Relaxed structures: YScIn2N4

The Sc and In atoms of YScIn2N4 were arranged in different patterns on the sites that they share. All patterns used one cell of 16 atoms with 6 of these sites, and the atoms and the lattice relaxed.

YScIn2N4 (Pmm2), Pmm2 order with 46% unlike pairs, relaxed in PBE (VASP):
{"group": "Pmm2", "cell": {"a": 3.354, "b": 4.75, "c": 6.582}, "sites": [["In", "1a", 0, 0, 0.0078], ["In", "1d", 0.5, 0.5, 0.7516], ["N", "1b", 0, 0.5, 0.0016], ["N", "1b", 0, 0.5, 0.4771], ["N", "1c", 0.5, 0, 0.2535], ["N", "1c", 0.5, 0, 0.7612], ["Sc", "1d", 0.5, 0.5, 0.2438], ["Y", "1a", 0, 0, 0.5034]]}

YScIn2N4 (Pmmm), Pmm2 order with 62% unlike pairs, relaxed in PBE (VASP):
{"group": "Pmmm", "cell": {"a": 3.322, "b": 4.76, "c": 6.658}, "sites": [["In", "2t", 0.5, 0.5, 0.2449], ["N", "1e", 0, 0.5, 0], ["N", "1g", 0, 0.5, 0.5], ["N", "2s", 0.5, 0, 0.2364], ["Sc", "1a", 0, 0, 0], ["Y", "1c", 0, 0, 0.5]]}
